Monoclinic CaHfCd4Sb4 from first principles

This crystal was derived from CaZrCd4Sb4 (P2/m; itself made from EuCd2Sb2 by substitution) by replacing Zr by Hf.

Structure relaxed by PBEsol in the program VASP. Relaxed separately: the machine-learned potential MACE-MPA-0.

Computing times, on virtual CPUs of a shared server
Method | k-points | One run
PBEsol (VASP) | 4×6×4 | 2.4 min on 4 CPUs
r2SCAN (VASP) | 4×6×4 | 4.7 min on 6 CPUs
MACE-MPA-0 | n/a | under 1 s on 1 CPU
One run is the wall time to compute the 10-atom cell from scratch, at fixed geometry with those k-points, plus any analysis of its bands, orbitals and charges, which differs between methods.

A machine-learned potential finds that this structure, once disturbed, distorts and gains at least 18 meV per atom. The density of states is a broadened average over interpolated bands, and can be 20% or more from the value at the Fermi level itself.

The crystal is monoclinic, P2/m (No. 10), with a = 6.977 Å, b = 5.043 Å, c = 7.446 Å, β = 92.1°. Its sites are Ca 1a (0, 0, 0); Hf 1f (0, 1/2, 1/2); Cd 2m (0.577, 0, 0.257), 2n (0.317, 1/2, 0.212); Sb 2m (0.196, 0, 0.397), 2n (0.751, 1/2, 0.172).

Property | Method and value
Formation energy (eV/atom) | PBEsol gives −0.186, MACE-MPA-0 gives −0.219
Volume per atom (Å³) | PBEsol gives 26.18, MACE-MPA-0 gives 27.68
Bulk modulus (GPa) | MACE-MPA-0 gives 45
Density of states at E_F (states/eV per atom) | PBEsol gives 0.32

It has no band gap in PBEsol. With 6×8×6 k-points in place of 4×6×4, PBEsol gives a density of states at E_F of 0.36 states/eV per atom.

At 0 K, MACE-MPA-0 finds a vibration that is very soft or unstable.